Computed properties of CuCrHfSe4 (P2/m)

The starting structure is that of CuCrHfS4 (P2/m), with S replaced by Se.

PBEsol: plane-wave DFT (VASP), gave the structure
HSE06: hybrid DFT (VASP), at the PBEsol geometry
PET-OMat-S: machine-learned potential, relaxed for itself
SCAN: meta-GGA DFT (VASP), relaxed for itself

Computing times, on virtual CPUs of a shared server
Method | k-points | One run
PBEsol (VASP) | 4×6×2 | 4.1 min on 12 CPUs
SCAN (VASP) | 4×6×2 | 13 min on 16 CPUs
HSE06 (VASP) | 2×4×1 | 14 min on 8 CPUs
PET-OMat-S | n/a | under 1 s on 1 CPU
One run is the wall time to compute the 14-atom cell from scratch, at fixed geometry with those k-points, plus any analysis of its bands, orbitals and charges, which differs between methods.

The HSE06 k-mesh misses a band edge, which was reached by a step of 0.10 eV along the PBEsol bands. The spins were started parallel, and another order may lie lower.

The crystal is monoclinic (P2/m). Its primitive cell in POSCAR format:
CuCrHfSe4
1.0
-0.0263 0 -6.2299
0 3.6738 0
11.9144 0 0.0002
Cr Cu Se Hf
2 2 8 2
Direct
0.9741 0 0.2468
0.0259 0 0.7532
0.5 0.5 0
0 0 0.5
0.8418 0.5 0.1181
0.1582 0.5 0.8819
0.3361 0 0.6117
0.6639 0 0.3883
0.3142 0 0.1256
0.6858 0 0.8744
0.8556 0.5 0.6353
0.1444 0.5 0.3647
0.4825 0.5 0.7484
0.5175 0.5 0.2516

Property | Method and value
Band gap (eV) | PBEsol gives 0.00, HSE06 gives 0.68, SCAN gives 0.28
Formation energy (eV/atom) | PBEsol gives −0.738, PET-OMat-S gives −0.745
Spin moment per atom (μB) | PBEsol gives 0.43, HSE06 gives 0.43, SCAN gives 0.43
Volume per atom (Å³) | PBEsol gives 19.48, PET-OMat-S gives 20.85, SCAN gives 20.44
Bulk modulus (GPa) | PET-OMat-S gives 54

It has no band gap in PBEsol.

At 0 K, PET-OMat-S finds it unstable, with imaginary vibration at the zone centre (down to 48i cm⁻¹).